Relaxed structures: Ag2ZnSiS4

Biaxial strain was applied to Ag2ZnSiS4 in the (010) plane. Positive strain is tensile. The atoms and the rest of the lattice relaxed, so that the only stress is the imposed one.

Ag2ZnSiS4 (Pc), relaxed in r2SCAN-L (VASP):
{"group": "Pc", "cell": {"a": 6.44, "b": 6.553, "c": 10.184, "beta": 128.67}, "sites": [["Ag", "2a", 0.768, 0.3182, 0.252], ["Ag", "2a", 0.9972, 0.153, 0.9987], ["S", "2a", 0.1867, 0.341, 0.2818], ["S", "2a", 0.3876, 0.1248, 0.9923], ["S", "2a", 0.5884, 0.3161, 0.7253], ["S", "2a", 0.8463, 0.202, 0.5189], ["Si", "2a", 0.5022, 0.1851, 0.5048], ["Zn", "2a", 0.2583, 0.3121, 0.7584]]}

Ag2ZnSiS4 (Pc), relaxed in r2SCAN+D3(BJ)-ATM (our DFT code):
{"group": "Pc", "cell": {"a": 6.405, "b": 6.519, "c": 10.116, "beta": 128.82}, "sites": [["Ag", "2a", 0.7673, 0.32, 0.2526], ["Ag", "2a", 0.9994, 0.1543, 0.9994], ["S", "2a", 0.1827, 0.3403, 0.2801], ["S", "2a", 0.3872, 0.1274, 0.9928], ["S", "2a", 0.5906, 0.3163, 0.7269], ["S", "2a", 0.8473, 0.1992, 0.5181], ["Si", "2a", 0.5021, 0.1837, 0.5046], ["Zn", "2a", 0.2581, 0.3141, 0.7577]]}

Ag2ZnSiS4 (Pc), relaxed in LDA (CP2K):
{"group": "Pc", "cell": {"a": 6.326, "b": 6.453, "c": 9.935, "beta": 129.18}, "sites": [["Ag", "2a", 0, 0.1497, 0.9986], ["Ag", "2a", 0.7682, 0.3234, 0.2532], ["S", "2a", 0.1743, 0.339, 0.2744], ["S", "2a", 0.3865, 0.1307, 0.9958], ["S", "2a", 0.5968, 0.3197, 0.7313], ["S", "2a", 0.8483, 0.1965, 0.516], ["Si", "2a", 0.501, 0.1823, 0.5043], ["Zn", "2a", 0.2597, 0.3161, 0.7585]]}

Ag2ZnSiS4 (Pc), -1.5% biaxial strain in the (010) plane, relaxed in r2SCAN (our DFT code):
{"group": "Pc", "cell": {"a": 6.331, "b": 6.667, "c": 10.01, "beta": 128.8}, "sites": [["Ag", "2a", 0.0008, 0.155, 0.0074], ["Ag", "2a", 0.7535, 0.3215, 0.2432], ["S", "2a", 0.1847, 0.3486, 0.2822], ["S", "2a", 0.3825, 0.1169, 0.9901], ["S", "2a", 0.5987, 0.3183, 0.7302], ["S", "2a", 0.85, 0.1968, 0.5154], ["Si", "2a", 0.5038, 0.1868, 0.5047], ["Zn", "2a", 0.2606, 0.3118, 0.7589]]}

Ag2ZnSiS4 (Pc), -1.5% biaxial strain in the (010) plane, relaxed in PBEsol (our DFT code):
{"group": "Pc", "cell": {"a": 6.274, "b": 6.632, "c": 9.875, "beta": 129.09}, "sites": [["Ag", "2a", 0.0003, 0.1506, 0.0045], ["Ag", "2a", 0.757, 0.3271, 0.2461], ["S", "2a", 0.1763, 0.3458, 0.2759], ["S", "2a", 0.3844, 0.1219, 0.9943], ["S", "2a", 0.6026, 0.3207, 0.7336], ["S", "2a", 0.8513, 0.1936, 0.5137], ["Si", "2a", 0.5021, 0.1844, 0.504], ["Zn", "2a", 0.2607, 0.3147, 0.76]]}

Ag2ZnSiS4 (Pc), -1.5% biaxial strain in the (010) plane, relaxed in r2SCAN+D3(BJ)-ATM (our DFT code):
{"group": "Pc", "cell": {"a": 6.309, "b": 6.638, "c": 9.964, "beta": 128.82}, "sites": [["Ag", "2a", 0.0008, 0.1558, 0.0081], ["Ag", "2a", 0.7532, 0.3211, 0.2423], ["S", "2a", 0.1843, 0.3495, 0.2821], ["S", "2a", 0.3814, 0.1168, 0.99], ["S", "2a", 0.5998, 0.3191, 0.731], ["S", "2a", 0.8501, 0.1966, 0.5149], ["Si", "2a", 0.5042, 0.1871, 0.5049], ["Zn", "2a", 0.261, 0.3112, 0.7589]]}

Ag2ZnSiS4 (Pc), -1.5% biaxial strain in the (010) plane, relaxed in HSE06 (our DFT code):
{"group": "Pc", "cell": {"a": 6.346, "b": 6.707, "c": 10.056, "beta": 128.77}, "sites": [["Ag", "2a", 0.0009, 0.1527, 0.0065], ["Ag", "2a", 0.7532, 0.3236, 0.2447], ["S", "2a", 0.1853, 0.3462, 0.2827], ["S", "2a", 0.3851, 0.1162, 0.9908], ["S", "2a", 0.5981, 0.3168, 0.7286], ["S", "2a", 0.8488, 0.1969, 0.5155], ["Si", "2a", 0.5031, 0.1861, 0.5043], ["Zn", "2a", 0.26, 0.3129, 0.7591]]}

Ag2ZnSiS4 (Pc), -1.5% biaxial strain in the (010) plane, relaxed in LDA (CP2K):
{"group": "Pc", "cell": {"a": 6.231, "b": 6.569, "c": 9.786, "beta": 129.18}, "sites": [["Ag", "2a", 0.0001, 0.1505, 0.0042], ["Ag", "2a", 0.7581, 0.3259, 0.2462], ["S", "2a", 0.1756, 0.3462, 0.2752], ["S", "2a", 0.3835, 0.1221, 0.9945], ["S", "2a", 0.6029, 0.3222, 0.7341], ["S", "2a", 0.8511, 0.1934, 0.5138], ["Si", "2a", 0.502, 0.1847, 0.5042], ["Zn", "2a", 0.2614, 0.3144, 0.76]]}

Ag2ZnSiS4 (Pc), +1.5% biaxial strain in the (010) plane, relaxed in r2SCAN (our DFT code):
{"group": "Pc", "cell": {"a": 6.523, "b": 6.44, "c": 10.314, "beta": 128.8}, "sites": [["Ag", "2a", 0.7772, 0.3182, 0.26], ["Ag", "2a", 0.9987, 0.1505, 0.9921], ["S", "2a", 0.1828, 0.3329, 0.2803], ["S", "2a", 0.3915, 0.1354, 0.9941], ["S", "2a", 0.5835, 0.3133, 0.7234], ["S", "2a", 0.8442, 0.2027, 0.5207], ["Si", "2a", 0.5009, 0.1816, 0.5048], ["Zn", "2a", 0.2559, 0.3161, 0.7568]]}

Ag2ZnSiS4 (Pc), +1.5% biaxial strain in the (010) plane, relaxed in PBEsol (our DFT code):
{"group": "Pc", "cell": {"a": 6.465, "b": 6.408, "c": 10.175, "beta": 129.09}, "sites": [["Ag", "2a", 0.0007, 0.1482, 0.9939], ["Ag", "2a", 0.7758, 0.3217, 0.2587], ["S", "2a", 0.1747, 0.3326, 0.2754], ["S", "2a", 0.3895, 0.1379, 0.9965], ["S", "2a", 0.5913, 0.3158, 0.7286], ["S", "2a", 0.8452, 0.1998, 0.5175], ["Si", "2a", 0.5005, 0.1806, 0.5047], ["Zn", "2a", 0.2571, 0.3169, 0.757]]}

Ag2ZnSiS4 (Pc), +1.5% biaxial strain in the (010) plane, relaxed in r2SCAN+D3(BJ)-ATM (our DFT code):
{"group": "Pc", "cell": {"a": 6.501, "b": 6.402, "c": 10.268, "beta": 128.82}, "sites": [["Ag", "2a", 0.779, 0.3179, 0.2608], ["Ag", "2a", 0.9982, 0.1517, 0.9916], ["S", "2a", 0.1818, 0.3321, 0.2793], ["S", "2a", 0.3914, 0.1369, 0.9947], ["S", "2a", 0.5834, 0.314, 0.7236], ["S", "2a", 0.8443, 0.2024, 0.5207], ["Si", "2a", 0.5006, 0.1811, 0.5048], ["Zn", "2a", 0.256, 0.3162, 0.7567]]}

Ag2ZnSiS4 (Pc), +1.5% biaxial strain in the (010) plane, relaxed in HSE06 (our DFT code):
{"group": "Pc", "cell": {"a": 6.539, "b": 6.503, "c": 10.363, "beta": 128.77}, "sites": [["Ag", "2a", 0.0012, 0.149, 0.9958], ["Ag", "2a", 0.7705, 0.3205, 0.2565], ["S", "2a", 0.1848, 0.3346, 0.2829], ["S", "2a", 0.3912, 0.1309, 0.993], ["S", "2a", 0.5861, 0.3115, 0.7231], ["S", "2a", 0.8429, 0.203, 0.5193], ["Si", "2a", 0.5015, 0.1826, 0.5048], ["Zn", "2a", 0.2565, 0.3153, 0.7567]]}

Ag2ZnSiS4 (Pc), +1.5% biaxial strain in the (010) plane, relaxed in LDA (CP2K):
{"group": "Pc", "cell": {"a": 6.421, "b": 6.339, "c": 10.084, "beta": 129.18}, "sites": [["Ag", "2a", 0.7775, 0.32, 0.2593], ["Ag", "2a", 0.9996, 0.1479, 0.9929], ["S", "2a", 0.1735, 0.3321, 0.2741], ["S", "2a", 0.389, 0.1387, 0.997], ["S", "2a", 0.5913, 0.3177, 0.7289], ["S", "2a", 0.8454, 0.2001, 0.5181], ["Si", "2a", 0.5002, 0.1806, 0.5046], ["Zn", "2a", 0.2582, 0.3172, 0.7573]]}

Ag2ZnSiS4 (Pc), +3% biaxial strain in the (010) plane, relaxed in r2SCAN (our DFT code):
{"group": "Pc", "cell": {"a": 6.62, "b": 6.333, "c": 10.467, "beta": 128.8}, "sites": [["Ag", "2a", 0.7871, 0.3158, 0.2667], ["Ag", "2a", 0.9963, 0.1445, 0.983], ["S", "2a", 0.183, 0.3259, 0.2808], ["S", "2a", 0.3946, 0.1432, 0.9957], ["S", "2a", 0.5778, 0.3116, 0.721], ["S", "2a", 0.8415, 0.2062, 0.5231], ["Si", "2a", 0.5, 0.1801, 0.5054], ["Zn", "2a", 0.2544, 0.3178, 0.7565]]}

Ag2ZnSiS4 (Pc), +3% biaxial strain in the (010) plane, relaxed in PBEsol (our DFT code):
{"group": "Pc", "cell": {"a": 6.56, "b": 6.3, "c": 10.326, "beta": 129.09}, "sites": [["Ag", "2a", 0.7845, 0.3182, 0.2642], ["Ag", "2a", 0.9994, 0.1437, 0.9869], ["S", "2a", 0.1747, 0.3261, 0.2759], ["S", "2a", 0.3916, 0.1451, 0.9976], ["S", "2a", 0.5865, 0.3142, 0.7265], ["S", "2a", 0.8424, 0.2035, 0.5195], ["Si", "2a", 0.4999, 0.1794, 0.5053], ["Zn", "2a", 0.2558, 0.3181, 0.7562]]}

Ag2ZnSiS4 (Pc), +3% biaxial strain in the (010) plane, relaxed in r2SCAN-L (VASP):
{"group": "Pc", "cell": {"a": 6.634, "b": 6.326, "c": 10.489, "beta": 128.67}, "sites": [["Ag", "2a", 0.7906, 0.3145, 0.2684], ["Ag", "2a", 0.9933, 0.1439, 0.98], ["S", "2a", 0.1858, 0.3247, 0.2812], ["S", "2a", 0.396, 0.1431, 0.9963], ["S", "2a", 0.5745, 0.3121, 0.7193], ["S", "2a", 0.8408, 0.2078, 0.5245], ["Si", "2a", 0.4996, 0.1804, 0.5055], ["Zn", "2a", 0.254, 0.3173, 0.7571]]}

Ag2ZnSiS4 (Pc), +3% biaxial strain in the (010) plane, relaxed in r2SCAN+D3(BJ)-ATM (our DFT code):
{"group": "Pc", "cell": {"a": 6.597, "b": 6.291, "c": 10.42, "beta": 128.82}, "sites": [["Ag", "2a", 0.7891, 0.3156, 0.2677], ["Ag", "2a", 0.9965, 0.147, 0.9835], ["S", "2a", 0.1818, 0.3248, 0.2795], ["S", "2a", 0.3946, 0.1453, 0.9962], ["S", "2a", 0.5774, 0.312, 0.7211], ["S", "2a", 0.8414, 0.2058, 0.5229], ["Si", "2a", 0.4996, 0.1792, 0.5052], ["Zn", "2a", 0.2543, 0.3177, 0.756]]}

Ag2ZnSiS4 (Pc), +3% biaxial strain in the (010) plane, relaxed in HSE06 (our DFT code):
{"group": "Pc", "cell": {"a": 6.636, "b": 6.408, "c": 10.516, "beta": 128.77}, "sites": [["Ag", "2a", 0.7783, 0.3192, 0.2617], ["Ag", "2a", 0.9994, 0.1438, 0.9881], ["S", "2a", 0.1856, 0.3293, 0.284], ["S", "2a", 0.3938, 0.1373, 0.9942], ["S", "2a", 0.581, 0.3095, 0.721], ["S", "2a", 0.8404, 0.2062, 0.5214], ["Si", "2a", 0.5011, 0.1816, 0.5054], ["Zn", "2a", 0.2551, 0.3164, 0.7564]]}

Ag2ZnSiS4 (Pc), +3% biaxial strain in the (010) plane, relaxed in LDA (CP2K):
{"group": "Pc", "cell": {"a": 6.516, "b": 6.228, "c": 10.233, "beta": 129.18}, "sites": [["Ag", "2a", 0.7863, 0.3156, 0.2649], ["Ag", "2a", 0.998, 0.1439, 0.9862], ["S", "2a", 0.1734, 0.3254, 0.2742], ["S", "2a", 0.3911, 0.1462, 0.9982], ["S", "2a", 0.5866, 0.3165, 0.7268], ["S", "2a", 0.8426, 0.2041, 0.5202], ["Si", "2a", 0.4995, 0.1794, 0.5051], ["Zn", "2a", 0.2573, 0.3183, 0.7566]]}

Ag2ZnSiS4 (Pc), +3% biaxial strain in the (010) plane, other dimensions held, relaxed in r2SCAN (our DFT code):
{"group": "Pc", "cell": {"a": 6.62, "b": 6.553, "c": 10.467, "beta": 128.8}, "sites": [["Ag", "2a", 0.7748, 0.3193, 0.2594], ["Ag", "2a", 0.9979, 0.1428, 0.9889], ["S", "2a", 0.186, 0.3342, 0.2835], ["S", "2a", 0.3926, 0.1313, 0.9933], ["S", "2a", 0.5829, 0.3119, 0.7225], ["S", "2a", 0.8434, 0.2038, 0.5217], ["Si", "2a", 0.5013, 0.1833, 0.5053], ["Zn", "2a", 0.2558, 0.3165, 0.7577]]}

Ag2ZnSiS4 (Pc), +3% biaxial strain in the (010) plane, other dimensions held, relaxed in PBEsol (our DFT code):
{"group": "Pc", "cell": {"a": 6.56, "b": 6.518, "c": 10.326, "beta": 129.09}, "sites": [["Ag", "2a", 0.0017, 0.1443, 0.9935], ["Ag", "2a", 0.7728, 0.3232, 0.2577], ["S", "2a", 0.1772, 0.3336, 0.2783], ["S", "2a", 0.3903, 0.1344, 0.9955], ["S", "2a", 0.5911, 0.3142, 0.7276], ["S", "2a", 0.8443, 0.1996, 0.5177], ["Si", "2a", 0.5011, 0.1816, 0.5049], ["Zn", "2a", 0.2563, 0.3172, 0.757]]}

Ag2ZnSiS4 (Pc), +3% biaxial strain in the (010) plane, other dimensions held, relaxed in r2SCAN+D3(BJ)-ATM (our DFT code):
{"group": "Pc", "cell": {"a": 6.597, "b": 6.519, "c": 10.42, "beta": 128.82}, "sites": [["Ag", "2a", 0.7752, 0.3195, 0.2593], ["Ag", "2a", 0.9992, 0.1463, 0.9911], ["S", "2a", 0.1848, 0.334, 0.2825], ["S", "2a", 0.3921, 0.1326, 0.9933], ["S", "2a", 0.5832, 0.3121, 0.7228], ["S", "2a", 0.8433, 0.2031, 0.5211], ["Si", "2a", 0.5012, 0.1826, 0.5051], ["Zn", "2a", 0.2556, 0.3162, 0.757]]}

Ag2ZnSiS4 (Pc), +3% biaxial strain in the (010) plane, other dimensions held, relaxed in HSE06 (our DFT code):
{"group": "Pc", "cell": {"a": 6.636, "b": 6.603, "c": 10.516, "beta": 128.77}, "sites": [["Ag", "2a", 0.7697, 0.3216, 0.257], ["Ag", "2a", 0.999, 0.1408, 0.9907], ["S", "2a", 0.1884, 0.3353, 0.2859], ["S", "2a", 0.3929, 0.1275, 0.9926], ["S", "2a", 0.5844, 0.3104, 0.7217], ["S", "2a", 0.8422, 0.2042, 0.521], ["Si", "2a", 0.5018, 0.1841, 0.5052], ["Zn", "2a", 0.2564, 0.3158, 0.758]]}

Ag2ZnSiS4 (Pc), +3% biaxial strain in the (010) plane, other dimensions held, relaxed in LDA (CP2K):
{"group": "Pc", "cell": {"a": 6.516, "b": 6.454, "c": 10.233, "beta": 129.18}, "sites": [["Ag", "2a", 0.0018, 0.146, 0.9943], ["Ag", "2a", 0.7732, 0.3223, 0.2577], ["S", "2a", 0.1757, 0.3336, 0.277], ["S", "2a", 0.3895, 0.1354, 0.9957], ["S", "2a", 0.5918, 0.3155, 0.7282], ["S", "2a", 0.8446, 0.1994, 0.5177], ["Si", "2a", 0.5011, 0.1814, 0.5048], ["Zn", "2a", 0.2571, 0.3174, 0.7569]]}
